Er2Cr15Al2 (R-3m)

The starting structure is that of Pr2Co15Ga2 (R-3m), with Pr replaced by Er, Co replaced by Cr, and Ga replaced by Al.

Method
VASP relaxed the atoms and the lattice in PBE, with PBE PAW potentials (Al, Cr_pv, Er_3), a 520 eV cutoff, Gaussian smearing of 0.1 eV and 4×4×4 k-points along the computed cell's own vectors. The spins are collinear and spin–orbit coupling is left out, so no moment has an orbital part. An atom's moment is the part within a sphere round it, so the atoms' moments needn't add up to the cell's.

Computing times, on virtual CPUs of a shared Intel Xeon server
Method | k-points | Work | Runs | Total CPU time
PBE (VASP) | 4×4×4 | 1 cell of 19 atoms, relaxed | 5 | 1.9 h
A total includes any relaxation, mostly from another method's geometry, and further runs for band edges, spin states, other properties or references, whose cells and meshes can differ.

The 4f electrons of Er are frozen in the core, as in Er³⁺, so no computed moment includes theirs. By Hund's rules the free ion has 9 μB, from spin and orbit together, and a crystal's field can lower that. The PBE formation energy is against the pure elements, each relaxed by the same method, and has no fitted corrections. In a test on known compounds, such values lay typically 0.05 eV per atom from measured enthalpies, and over 0.18 in one case of ten.

Structure
The crystal is trigonal (R-3m). Its 19-atom cell in extended XYZ format, in Å:
19
Lattice="4.2236 2.4385 4.2184 -4.2236 2.4385 4.2184 0 -4.877 4.2184" pbc="T T T"
Al 0 0 11.387
Al 0 0 1.268
Cr -2.112 1.219 2.109
Cr 0 -2.438 2.109
Cr 2.112 1.219 2.109
Cr 1.285 -2.651 4.218
Cr 1.653 2.438 4.218
Cr -2.938 0.212 4.218
Cr -1.653 2.438 4.218
Cr -1.285 -2.651 4.218
Cr 2.938 0.212 4.218
Cr -2.087 1.205 6.416
Cr 0 -2.41 6.416
Cr 2.087 1.205 6.416
Cr 2.087 -1.205 6.239
Cr 0 2.41 6.239
Cr -2.087 -1.205 6.239
Er 0 0 8.339
Er 0 0 4.316

Spin moments in μB, without the 4f electrons of Er, in the same order of atoms:
PBE: 0.00 0.00 0.00 0.00 0.00 0.00 0.00 0.00 0.00 0.00 0.00 0.00 0.00 0.00 0.00 0.00 0.00 0.00 0.00

Results
Net spin moment of the 19-atom cell, without the 4f electrons of Er: PBE gives 0.00 μB
Formation energy: PBE gives 0.161 eV/atom
Volume: PBE gives 13.72 Å³ per atom

In PBE the state given has no atom with a moment of 0.1 μB or more, and no gap or one of under 0.1 eV. Its spins started with sizes of 3 μB on Cr. The crystal was relaxed from a start with parallel spins. No antiparallel start was tried, and one might keep its moments. The relaxation kept the symmetry of the atoms and their starting spins. Any distortions of under 0.02 Å were then averaged out.

As the formation energy is positive, the crystal is unstable against its elements in this method.